Relaxed structures: Fe2CoNiB2

Films of Fe2CoNiB2 with (110) faces were cut to different thicknesses. Each has the bulk's composition, and bare surfaces. Indices refer to the conventional cell of the ordered crystal (Fmm2). The in-plane lattice was held at the bulk's, and all atoms relaxed.

The (110) surface of Fe2CoNiB2 (Fmm2), 3.6 Å film, spin-polarized, relaxed in PBE (VASP):
12
Lattice="4.0911 0 0 0 7.2272 0 0 0 16.0097" pbc="T T F"
Fe 2.111 7.207 6.745
Ni 1.095 2.334 7.022
Co 1.131 4.901 7.086
B 3.15 1.714 7.243
B 3.17 5.521 7.272
Fe 0.105 0.006 8.001
Fe 3.131 3.619 8.009
B 0.065 1.907 8.737
B 0.085 5.327 8.767
Co 2.105 1.287 8.924
Ni 2.14 5.947 8.987
Fe 1.124 3.593 9.265

The (110) surface of Fe2CoNiB2 (Fmm2), 5.4 Å film, spin-polarized, relaxed in PBE (VASP):
18
Lattice="4.0911 0 0 0 7.2272 0 0 0 17.8123" pbc="T T F"
Fe 2.154 7.221 6.561
Ni 1.099 2.369 7.145
B 3.193 1.765 7.229
Co 1.104 4.851 7.168
B 3.194 5.462 7.21
Fe 0.12 7.225 7.708
Fe 3.151 3.618 8.137
Co 2.157 1.199 8.906
B 0.112 1.829 8.906
B 0.112 5.401 8.906
Ni 2.157 6.047 8.906
Fe 1.163 3.618 9.676
Fe 0.104 7.225 10.105
B 1.121 1.765 10.583
Co 3.21 4.851 10.645
B 1.12 5.462 10.603
Ni 3.215 2.369 10.667
Fe 2.161 7.221 11.251

The (110) surface of Fe2CoNiB2 (Fmm2), 7.2 Å film, spin-polarized, relaxed in PBE (VASP):
24
Lattice="4.0911 0 0 0 7.2272 0 0 0 19.6148" pbc="T T F"
Fe 2.107 7.217 6.599
Ni 1.102 2.349 7.127
B 3.16 1.733 7.225
Co 1.113 4.876 7.173
B 3.157 5.489 7.227
Fe 0.096 7.222 7.736
Fe 3.154 3.608 8.056
B 0.086 1.799 8.847
B 0.076 5.423 8.866
Co 2.113 1.197 8.965
Ni 2.123 6.058 8.999
Fe 1.162 3.619 9.444
Fe 0.14 0.005 10.171
Ni 3.269 2.445 10.616
B 1.226 1.81 10.748
Co 3.28 4.811 10.65
B 1.216 5.413 10.768
Fe 2.238 7.222 11.559
Fe 1.206 3.608 11.879
Co 0.189 1.262 12.442
B 2.235 1.875 12.388
B 2.233 5.347 12.39
Ni 0.199 5.963 12.488
Fe 3.285 3.603 13.016
